Computed properties of ScZr5 (Cm)

The starting structure is a calculated one from the Alexandria database (agm003201877).

r2SCAN: meta-GGA DFT (our DFT code), gave the structure
HSE06: hybrid DFT (our DFT code), relaxed for itself
PBEsol: plane-wave DFT (our DFT code), relaxed for itself
SevenNet-0: machine-learned potential, relaxed for itself

Computing times, on virtual CPUs of a shared AMD EPYC server
Method | k-points | One run
r2SCAN (our DFT code) | 12×12×5 | 2.9 min on 1 CPU
r2SCAN (VASP) | 12×12×5 | not given
PBEsol (our DFT code) | 12×12×5 | 92 s on 1 CPU
r2SCAN-L (VASP) | 12×12×5 | not given
r2SCAN (our DFT code, second run) | 12×12×5 | 2 min on 1 CPU
HSE06 (our DFT code) | 10×10×4 | 73 s on 8 CPUs
SevenNet-0 | n/a | under 1 s on 1 CPU
One run is the wall time to compute the 6-atom cell from scratch, at fixed geometry with those k-points, plus any analysis of its bands, orbitals and charges, which differs between methods.

HSE06 tends to make a metal's bands too wide and its moments too large, so a GGA is often nearer to measurement. The density of states is a broadened average over interpolated bands, and can be 20% or more from the value at the Fermi level itself. The k-mesh alone can make changes of about 3% in the density of states, so its trend here is hardly resolved.

The crystal is monoclinic (Cm). Its primitive cell in POSCAR format:
ScZr5
1.0
0 -3.2481 0
-5.8539 1.624 -0.0179
1.7833 0 -7.4278
Sc Zr
1 5
Direct
0.9997 0.9995 0.9998
0.0564 0.1129 0.6134
0.3326 0.6653 0.67
0.3922 0.7844 0.2821
0.6697 0.3394 0.336
0.724 0.448 0.95

Property | r2SCAN | HSE06 | PBEsol | SevenNet-0
Formation energy (eV/atom) | −0.017 | −0.019 | −0.017 | −0.010
Volume per atom (Å³) | 23.56 | 23.59 | 22.50 | 23.55
Bulk modulus (GPa) | n/a | n/a | 92 | 81
Density of states at E_F (states/eV per atom) | 0.72 | 0.52 | 0.78 | n/a
Shear modulus (GPa) | n/a | n/a | 44 | 7
Debye temperature from elasticity (K) | n/a | n/a | 314 | 133
Highest phonon at Γ (cm⁻¹) | n/a | n/a | 215 | 159

It has no band gap in r2SCAN, and the states at the Fermi level are mainly Zr d. It has none in HSE06 either.

At 0 K, PBEsol finds no imaginary vibration at the zone centre.